Relaxed structures: SnS2

In SnS2, a fraction x of the S atoms was replaced by O. Every composition used one cell of 12 atoms with 8 of these sites, and the atoms and the lattice relaxed.

SnS2 (Fd-3m), relaxed in LDA (SIESTA):
{"group": "Fd-3m", "origin": 2, "cell": {"a": 10.298}, "sites": [["S", "32e", 0.0002, 0.0002, 0.7498], ["Sn", "16c", 0, 0, 0]]}

Sn4S7O (R3m), relaxed in PBEsol (VASP):
{"group": "R3m", "cell": {"a": 7.103, "c": 18.117}, "sites": [["O", "3a", 0, 0, 0.1597], ["S", "3a", 0, 0, 0.6188], ["S", "9b", 0.007, 0.5035, 0.6228], ["S", "9b", 0.1687, 0.3374, 0.4549], ["Sn", "3a", 0, 0, 0.3715], ["Sn", "9b", 0.0085, 0.5043, 0.8723]]}

Sn4S7O (R3m), relaxed in HSE06 (VASP):
{"group": "R3m", "cell": {"a": 7.133, "c": 18.221}, "sites": [["O", "3a", 0, 0, 0.1614], ["S", "3a", 0, 0, 0.6164], ["S", "9b", 0.0013, 0.5007, 0.1223], ["S", "9b", 0.0015, 0.5008, 0.6223], ["Sn", "3a", 0, 0, 0.3717], ["Sn", "9b", 0.0094, 0.5047, 0.8722]]}

SnSO (Imma), relaxed in r2SCAN (VASP):
{"group": "Imma", "cell": {"a": 6.685, "b": 7.335, "c": 9.096}, "sites": [["O", "8h", 0, 0.0676, 0.2748], ["S", "8i", 0.2366, 0.25, 0.9742], ["Sn", "4b", 0, 0, 0.5], ["Sn", "4c", 0.25, 0.25, 0.25]]}

SnSO (Imma), relaxed in PBEsol (VASP):
{"group": "Imma", "cell": {"a": 6.655, "b": 7.295, "c": 9.125}, "sites": [["O", "8h", 0, 0.0647, 0.2739], ["S", "8i", 0.2339, 0.25, 0.975], ["Sn", "4b", 0, 0, 0.5], ["Sn", "4c", 0.25, 0.25, 0.25]]}

SnSO (Imma), relaxed in HSE06 (VASP):
{"group": "Imma", "cell": {"a": 6.653, "b": 7.316, "c": 9.127}, "sites": [["O", "8h", 0, 0.0683, 0.2764], ["S", "8i", 0.2368, 0.25, 0.9764], ["Sn", "4b", 0, 0, 0.5], ["Sn", "4c", 0.25, 0.25, 0.25]]}

SnSO (Imma), relaxed in LDA (SIESTA):
{"group": "Imma", "cell": {"a": 6.644, "b": 7.283, "c": 9.033}, "sites": [["O", "8h", 0, 0.063, 0.2709], ["S", "8i", 0.2326, 0.25, 0.9714], ["Sn", "4b", 0, 0, 0.5], ["Sn", "4c", 0.25, 0.25, 0.25]]}

Sn2SO3 (R-3m), relaxed in PBEsol (VASP):
{"group": "R-3m", "cell": {"a": 6.718, "c": 15.196}, "sites": [["O", "18h", 0.0601, 0.5301, 0.2578], ["S", "6c", 0, 0, 0.2263], ["Sn", "3b", 0, 0, 0.5], ["Sn", "9e", 0, 0.5, 0]]}

Sn2SO3 (R-3m), relaxed in HSE06 (VASP):
{"group": "R-3m", "cell": {"a": 6.718, "c": 15.17}, "sites": [["O", "18h", 0.0649, 0.5324, 0.2586], ["S", "6c", 0, 0, 0.2275], ["Sn", "3b", 0, 0, 0.5], ["Sn", "9e", 0, 0.5, 0]]}

SnO2 (Fd-3m), relaxed in LDA (SIESTA):
{"group": "Fd-3m", "origin": 2, "cell": {"a": 8.923}, "sites": [["O", "32e", 0.0146, 0.0146, 0.2354], ["Sn", "16c", 0, 0, 0]]}
